Tetragonal NiCuAs from first principles

NiCuAs was modelled from NiZnAs (P4/nmm) by replacing Zn by Cu.

How was it computed?
The DFT code relaxed the cell in r2SCAN, with the DFT code's soft PAW datasets, plane waves to 500 eV, Gaussian smearing of 0.1 eV. A copy was also relaxed with the hybrid HSE06.

Computing times, on virtual CPUs of a shared AMD EPYC server
Method | k-points | One run
r2SCAN | 10×10×7 | 45 s on 1 CPU
r2SCAN (second run) | 10×10×7 | 25 s on 1 CPU
HSE06 | 8×8×6 | 68 s on 4 CPUs
PBEsol+DMFT (w2dynamics) | 12×12×8 | not given
One run is the wall time to compute the 6-atom cell from scratch, at fixed geometry with those k-points, plus any analysis of its bands, orbitals and charges, which differs between methods. DMFT's k-points and times are for primitive cells, which can have fewer atoms, and one run covers its bands and all the iterations of its loop.

The properties listed below are for a state with no moment on Ni. The plasma energy is the unscreened one, from the bands' slopes on the Fermi surface, which was sampled on a fine grid of its own, and not on the k-mesh. It is not the plasmon's energy, which is shifted by transitions between bands. Among metals that have been measured, Drude fits to optical data mostly come within 10% of such values for simple and noble metals. They are up to about 40% lower for transition metals and their compounds, and lower still for strongly correlated ones. The mean over directions is a root mean square. The product ρλ of resistivity and mean free path follows from the Fermi surface alone, which was sampled on a fine grid of its own, and not on the k-mesh. It assumes one mean free path λ for all electrons, and gives neither ρ nor λ by itself. The smaller it is, the less resistivity a thin film's or wire's surfaces add. As a guide to real films it is rough: among metals that have been measured, fits to resistivity against thickness match it for some, and are larger for most, at times tenfold. The mean over directions is a harmonic one. HSE06 tends to make a metal's bands too wide and its moments too large, so a GGA is often nearer to measurement.

What does the calculation predict?
Property | Method and value
Formation energy (eV/atom) | r2SCAN gives −0.139, HSE06 gives −0.176
Volume per atom (Å³) | r2SCAN gives 13.26, HSE06 gives 13.32
Drude plasma energy (mean over directions), in eV | r2SCAN gives 5.55
Resistivity times mean free path, ρλ (mean over directions), in 10⁻¹⁶ Ω m² | r2SCAN gives 8.3

It has no band gap in r2SCAN. It has none in HSE06 either. Dynamical mean-field theory (PBEsol+DMFT in w2dynamics; U = 8.5 eV and J = 0.93 eV on Ni d; a static U of 2 eV on As p) describes the paramagnet at 600 K. Such results depend on U and J, and some true Mott insulators stay metals. The paramagnet is a Fermi liquid. It has a mass enhancement of 1.2 and no large unscreened d moment.

What is known of its stability?
At 0 K, PBEsol in a DFT program finds an imaginary vibration in a supercell of 108 atoms, which may only come from too few k-points.

Where are the atoms?
Tetragonal, P4/nmm (No. 129, origin choice 1), with a = 3.739 Å, c = 5.690 Å
Ni 2a (0, 0, 0)
Cu 2c (1/2, 0, 0.309)
As 2c (0, 1/2, 0.267)